Crystal record: ScGe3O6H3 (R3m)

This crystal was derived from ScC3O6H3 (R3m; itself made from YC3O6H3 by substitution) by replacing C by Ge.

How was it computed?
Structure relaxed by r2SCAN in the program VASP. Also run on that structure: WC (GPAW). Relaxed separately: PBEsol (VASP).

Computing times, on virtual CPUs of a shared Intel Xeon server
Method | k-points | One run
r2SCAN (VASP) | 7×7×7 | not given
r2SCAN (GPAW) | 7×7×7 | 33 min on 8 CPUs
PBEsol (VASP) | 7×7×7 | not given
WC (GPAW) | 7×7×7 | 9.3 min on 4 CPUs
SCAN (VASP) | 7×7×7 | not given
One run is the wall time to compute the 13-atom cell from scratch, at fixed geometry with those k-points, plus any analysis of its bands, orbitals and charges, which differs between methods.

An atom moved by 1.3 Å as the cell relaxed, so its bonds may not be those that it was built with. A machine-learned potential finds that this structure, once disturbed, distorts and gains at least 142 meV per atom.

Where are the atoms?
{"space_group": "R3m (No. 160, hexagonal axes)", "abc_angstrom": [11.318, 11.318, 4.961], "angles": [90, 90, 120], "sites": [["H", "9b", 0.2403, 0.1201, 0.2808], ["Ge", "9b", 0.0089, 0.5044, 0.1553], ["O", "9b", 0.4884, 0.2442, 0.0197], ["O", "9b", 0.2067, 0.1034, 0.0967], ["Sc", "3a", 0, 0, 0.8886]]}

Sc has 6 O at 2.01 to 2.27 Å.

What does the calculation predict?
Property | r2SCAN | PBEsol | WC
Band gap (eV) | 2.23 | 1.78 | 1.89
Formation energy (eV/atom) | −1.460 | −1.426 | n/a
Volume per atom (Å³) | 14.11 | 13.43 | n/a
Harmonic-mean electron mass (m_e) | 0.866 | 0.798 | n/a
Harmonic-mean hole mass (m_e) | n/a | 3.56 | n/a

In r2SCAN the gap is indirect; the valence edge is mainly O p and Ge s; the conduction edge is mainly Ge p and O p. The machine-learned potential SevenNet-0 has no result, as it relaxes the crystal to another structure.